Magnetic moments of BaLu2Ni2O7 (C2/m)

The starting structure is that of BaTb2Mn2O7 (C2/m), with Mn replaced by Ni, and Tb replaced by Lu. With the Lu_3 pseudopotential, Lu's bonds to O and F come out up to about 1% shorter than in all-electron runs with the same functional, and volumes up to 4% smaller.

VASP relaxed the atoms and the lattice in PBE+U, with PBE PAW potentials (O, Ni_pv, Ba_sv_GW, Lu_3), a 520 eV cutoff, Gaussian smearing of 0.05 eV, U = 6.2 eV on Ni d and 4×4×4 k-points along the computed cell's own vectors. r2SCAN was run once at that geometry, with no U, from the same starting spins. The spins are collinear and spin–orbit coupling is left out, so no moment has an orbital part. An atom's moment is the part within a sphere round it, so the atoms' moments needn't add up to the cell's. In a test, such moments on V to Ni lay typically 0.2 to 0.4 μB from measured ordered moments. In a test, a search of spin orders like the one below ended with antiparallel spins for three in four known antiferromagnets, and with parallel ones for seven in eight ferromagnets.

Computing times, on virtual CPUs of a shared Intel Xeon server
Method | k-points | Work | Runs | Total CPU time
PBE+U (VASP) | 4×4×4 | 1 cell of 24 atoms, relaxed | 12 | 21 h
r2SCAN (VASP) | 4×4×4 | 1 cell of 24 atoms, fixed geometry | 1 | 2.5 h
A total includes any relaxation, mostly from another method's geometry, and further runs for band edges, spin states, other properties or references, whose cells and meshes can differ.

In a metal, r2SCAN tends to overstate moments. The PBE+U formation energy is against the pure elements, each relaxed by the same method but with no U on Ni. It includes the fitted corrections of Wang et al. (2021) that the Materials Project uses: −0.687 eV for each O and −2.541 eV for each Ni. In a test on known compounds, such values lay typically 0.05 eV per atom from measured enthalpies, and over 0.18 in one case of ten. It doesn't show whether the crystal is stable against other compounds.

The crystal is monoclinic, C2/m (No. 12), with a = 5.521 Å, b = 19.367 Å, c = 5.446 Å, β = 90.3°. These and the sites are of the conventional cell, and the computed one has 24 atoms.

Element | Site | Position | Spin moment in PBE+U (μB) | Spin moment in r2SCAN (μB)
O | 4h | 0, 0.1219, 1/2 | −0.11 | −0.02
O | 4h | 0, 0.3995, 1/2 | −0.13 | −0.05
O | 8j | 0.3263, 0.2116, 0.2874 | −0.06 | 0.03
O | 4g | 0, 0.1349, 0 | −0.12 | −0.01
O | 4i | 0.2182, 0, 0.2335 | −0.20 | −0.08
O | 4g | 0, 0.3875, 0 | −0.14 | −0.05
Ni | 8j | 0.2440, 0.1074, 0.2443 | 1.46 | 1.07
Ba | 4i | 0.7396, 0, 0.2548 | 0.00 | 0.00
Lu | 8j | 0.2190, 0.3169, 0.2766 | 0.01 | 0.01

Property | Method and value
Net spin moment of the 24-atom cell | PBE+U gives 4.00 μB, r2SCAN gives 4.00 μB
Formation energy | PBE+U gives −2.618 eV/atom
Volume | PBE+U gives 12.13 Å³ per atom

In PBE+U the state given has parallel spins, and no gap or one of under 0.1 eV. Its spins started with sizes of 3 μB on Ni. The crystal was first relaxed from a start with parallel spins, and two other patterns of signs were then tried at that geometry. The first state is the one given. The nearest other had antiparallel spins that cancel, and lay 77 meV per atom of Ni above it. An order that wasn't tried may lie lower. The relaxation kept the symmetry of the atoms and their starting spins. Any distortions of under 0.02 Å were then averaged out.